Relaxed structures: MgHfPtZn

Films of MgHfPtZn with (110) faces were cut to different thicknesses. Each has the bulk's composition, and bare surfaces. The in-plane lattice was held at the bulk's, and all atoms relaxed.

The (110) surface of MgHfPtZn (F-43m), 4.5 Å film, relaxed in r2SCAN:
8
Lattice="6.4633 0 0 0 4.5702 0 0 0 15.2744" pbc="T T F"
Mg 3.314 2.285 6.288
Zn 1.476 0 6.452
Hf 6.398 2.285 6.592
Pt 4.971 0 6.813
Pt 1.739 2.285 8.461
Hf 3.166 0 8.682
Zn 4.708 2.285 8.823
Mg 0.082 0 8.986

The (110) surface of MgHfPtZn (F-43m), 4.5 Å film, relaxed in PBEsol:
8
Lattice="6.4329 0 0 0 4.5488 0 0 0 15.2744" pbc="T T F"
Mg 3.295 2.274 6.27
Zn 1.458 0 6.461
Hf 6.368 2.274 6.62
Pt 4.961 0 6.803
Pt 1.744 2.274 8.471
Hf 3.152 0 8.654
Zn 4.675 2.274 8.814
Mg 0.078 0 9.004

The (110) surface of MgHfPtZn (F-43m), 6.8 Å film, relaxed in r2SCAN:
12
Lattice="6.4633 0 0 0 4.5702 0 0 0 17.5488" pbc="T T F"
Zn 1.644 0 6.212
Mg 3.276 2.285 6.323
Hf 0.008 2.285 6.65
Pt 4.892 0 6.763
Mg 0.04 0 8.774
Hf 3.131 0 8.774
Pt 1.6 2.285 8.774
Zn 4.674 2.285 8.774
Pt 4.892 0 10.786
Hf 0.008 2.285 10.899
Mg 3.276 2.285 11.226
Zn 1.644 0 11.337

The (110) surface of MgHfPtZn (F-43m), 6.8 Å film, relaxed in PBEsol:
12
Lattice="6.4329 0 0 0 4.5488 0 0 0 17.5488" pbc="T T F"
Zn 1.631 0 6.254
Mg 3.259 2.274 6.324
Hf 0.001 2.274 6.658
Pt 4.873 0 6.765
Mg 0.05 0 8.774
Hf 3.119 0 8.774
Pt 1.596 2.274 8.774
Zn 4.655 2.274 8.774
Pt 4.873 0 10.784
Hf 0.001 2.274 10.891
Mg 3.259 2.274 11.225
Zn 1.631 0 11.295

The (110) surface of MgHfPtZn (F-43m), 9.1 Å film, relaxed in r2SCAN:
16
Lattice="6.4633 0 0 0 4.5702 0 0 0 19.8232" pbc="T T F"
Mg 3.288 2.285 6.341
Zn 1.576 0 6.388
Hf 6.445 2.285 6.515
Pt 4.932 0 6.74
Hf 3.192 0 8.747
Pt 1.59 2.285 8.706
Zn 4.816 2.285 8.699
Mg 0.014 0 8.844
Mg 3.246 2.285 10.979
Zn 1.585 0 11.124
Pt 4.822 0 11.117
Hf 6.423 2.285 11.077
Pt 1.7 2.285 13.083
Hf 3.213 0 13.308
Zn 4.807 2.285 13.435
Mg 0.056 0 13.482

The (110) surface of MgHfPtZn (F-43m), 9.1 Å film, relaxed in PBEsol:
16
Lattice="6.4329 0 0 0 4.5488 0 0 0 19.8232" pbc="T T F"
Mg 3.272 2.274 6.339
Zn 1.554 0 6.449
Hf 6.406 2.274 6.524
Pt 4.913 0 6.749
Pt 1.595 2.274 8.691
Zn 4.794 2.274 8.698
Hf 3.182 0 8.758
Mg 0.015 0 8.861
Mg 3.231 2.274 10.962
Zn 1.578 0 11.126
Pt 4.811 0 11.133
Hf 6.399 2.274 11.065
Pt 1.697 2.274 13.075
Hf 3.19 0 13.299
Zn 4.771 2.274 13.374
Mg 0.055 0 13.484
